ScSbSe2S (Pm)

ScSbSe2S was built from ScSbSe3 (P21/m) by replacing 33.3% of the Se by S in an ordered pattern.

How was it computed?
We optimised the atoms and lattice with plane-wave HSE06+D3 in VASP, keeping the symmetry. For comparison we relaxed it with r2SCAN+D3(BJ) (our DFT code) and the machine-learned potential PET-OMat-S+D3(BJ).

Computing times, on virtual CPUs of a shared AMD EPYC server
Method | k-points | One run
HSE06+D3 (VASP) | 3×4×2 | not given
r2SCAN+D3(BJ) (our DFT code) | 4×7×3 | 1.9 min on 1 CPU
r2SCAN+rVV10 (our DFT code) | 4×7×3 | 58 s on 1 CPU
RS-DDH+SOC (our DFT code) | 2×4×2 | 5 min on 4 CPUs
PET-OMat-S+D3(BJ) | n/a | under 1 s on 1 CPU
One run is the wall time to compute the 10-atom cell from scratch, at fixed geometry with those k-points, plus any analysis of its bands, orbitals and charges, which differs between methods. One run of RS-DDH+SOC (our DFT code) leaves out the run for its permittivity. Semilocal runs correct the energies, forces and stresses of HSE06+D3 (VASP) for a coarse k-mesh, and a single run's time leaves them out.

Spin-orbit coupling is left out of the properties listed below, though the crystal holds Sb. The formation energy's elemental references include the S8 molecule. HSE06+D3 (VASP): In tests on layered crystals, this functional mostly had a layer's own lattice within 1%, but put the layers 2 to 3% too far apart. The HSE06+D3 k-mesh is coarse, which can put its gap about 0.05 eV off.

Where are the atoms?
The crystal is monoclinic (Pm). Its primitive cell in extended XYZ format, in Å:
10
Lattice="6.9295 0 0.0469 0 3.8256 0 0.0134 0 9.6491" pbc="T T T"
Sc 0.481 2.869 3.153
Sc 6.407 0.956 6.433
Se 0.594 2.869 7.97
Se 6.303 0.956 1.649
Se 4.165 0.956 8.121
Se 1.553 0.956 4.723
S 2.809 2.869 1.774
S 5.469 2.869 4.926
Sb 2.901 2.869 6.758
Sb 4.034 0.956 2.973

What is known of its stability?
At 0 K, rVV10 in our DFT code finds no imaginary vibration at the zone centre. Its HSE06+D3 energy of mixing from ScSbSe3 and ScSbS3 in the P21/m structure is +6 meV/atom.

What does the calculation predict?
Band gap (eV): HSE06+D3 gives 1.22, r2SCAN+D3(BJ) gives 0.83
Formation energy (eV/atom): r2SCAN+D3(BJ) gives −1.173, PET-OMat-S+D3(BJ) gives −1.042
Volume per atom (Å³): HSE06+D3 gives 25.58, r2SCAN+D3(BJ) gives 25.22, PET-OMat-S+D3(BJ) gives 24.58
Bulk modulus (GPa): PET-OMat-S+D3(BJ) gives 36

In HSE06+D3 the gap is indirect; the conduction edge is mainly Sc d and Sb p. BEEF-vdW in the program VASP disagrees on the volume per atom, giving 27.38 Å³.